Relaxed structures: Cs3ZnBr5

Biaxial strain was applied to Cs3ZnBr5 in the (001) plane. Positive strain is tensile. Indices refer to the conventional cell of the ordered crystal (I4/mcm). The atoms and the rest of the lattice relaxed, so that the only stress is the imposed one.

Cs3ZnBr5 (I4/mcm), relaxed in r2SCAN (VASP):
{"group": "I4/mcm", "cell": {"a": 9.679, "c": 15.214}, "sites": [["Br", "4c", 0, 0, 0], ["Br", "16l", 0.142, 0.358, 0.1565], ["Cs", "4a", 0, 0, 0.25], ["Cs", "8h", 0.1608, 0.3392, 0.5], ["Zn", "4b", 0, 0.5, 0.25]]}

Cs3ZnBr5 (I4/mcm), -1.5% biaxial strain in the (001) plane, relaxed in r2SCAN (VASP):
{"group": "I4/mcm", "cell": {"a": 9.527, "c": 15.458}, "sites": [["Br", "4c", 0, 0, 0], ["Br", "16l", 0.1436, 0.3564, 0.157], ["Cs", "4a", 0, 0, 0.25], ["Cs", "8h", 0.1594, 0.3406, 0.5], ["Zn", "4b", 0, 0.5, 0.25]]}

Cs3ZnBr5 (I4/mcm), -1.5% biaxial strain in the (001) plane, relaxed in PBEsol (GPAW):
{"group": "I4/mcm", "cell": {"a": 9.392, "c": 15.223}, "sites": [["Br", "4c", 0, 0, 0], ["Br", "16l", 0.1448, 0.3552, 0.156], ["Cs", "4a", 0, 0, 0.25], ["Cs", "8h", 0.1588, 0.3412, 0.5], ["Zn", "4b", 0, 0.5, 0.25]]}

Cs3ZnBr5 (I4/mcm), -3% biaxial strain in the (001) plane, relaxed in r2SCAN (VASP):
{"group": "I4/mcm", "cell": {"a": 9.382, "c": 15.698}, "sites": [["Br", "4c", 0, 0, 0], ["Br", "16l", 0.145, 0.355, 0.1575], ["Cs", "4a", 0, 0, 0.25], ["Cs", "8h", 0.1579, 0.3421, 0.5], ["Zn", "4b", 0, 0.5, 0.25]]}

Cs3ZnBr5 (I4/mcm), -3% biaxial strain in the (001) plane, relaxed in PBEsol (GPAW):
{"group": "I4/mcm", "cell": {"a": 9.249, "c": 15.461}, "sites": [["Br", "4c", 0, 0, 0], ["Br", "16l", 0.1463, 0.3537, 0.1565], ["Cs", "4a", 0, 0, 0.25], ["Cs", "8h", 0.1574, 0.3426, 0.5], ["Zn", "4b", 0, 0.5, 0.25]]}

Cs3ZnBr5 (I4/mcm), -4.5% biaxial strain in the (001) plane, relaxed in r2SCAN (VASP):
{"group": "I4/mcm", "cell": {"a": 9.237, "c": 15.943}, "sites": [["Br", "4c", 0, 0, 0], ["Br", "16l", 0.1464, 0.3536, 0.1579], ["Cs", "4a", 0, 0, 0.25], ["Cs", "8h", 0.1563, 0.3437, 0.5], ["Zn", "4b", 0, 0.5, 0.25]]}

Cs3ZnBr5 (I4/mcm), -4.5% biaxial strain in the (001) plane, relaxed in PBEsol (GPAW):
{"group": "I4/mcm", "cell": {"a": 9.106, "c": 15.706}, "sites": [["Br", "4c", 0, 0, 0], ["Br", "16l", 0.1477, 0.3523, 0.1569], ["Cs", "4a", 0, 0, 0.25], ["Cs", "8h", 0.1559, 0.3441, 0.5], ["Zn", "4b", 0, 0.5, 0.25]]}

Cs3ZnBr5 (I4/mcm), -4.5% biaxial strain in the (001) plane, other dimensions held, relaxed in r2SCAN (VASP):
{"group": "I4/mcm", "cell": {"a": 9.237, "c": 15.229}, "sites": [["Br", "4c", 0, 0, 0], ["Br", "16l", 0.148, 0.352, 0.1569], ["Cs", "4a", 0, 0, 0.25], ["Cs", "8h", 0.1549, 0.3451, 0.5], ["Zn", "4b", 0, 0.5, 0.25]]}

Cs3ZnBr5 (I4/mcm), -4.5% biaxial strain in the (001) plane, other dimensions held, relaxed in PBEsol (GPAW):
{"group": "I4/mcm", "cell": {"a": 9.106, "c": 14.998}, "sites": [["Br", "4c", 0, 0, 0], ["Br", "16l", 0.1495, 0.3505, 0.1559], ["Cs", "4a", 0, 0, 0.25], ["Cs", "8h", 0.1542, 0.3458, 0.5], ["Zn", "4b", 0, 0.5, 0.25]]}
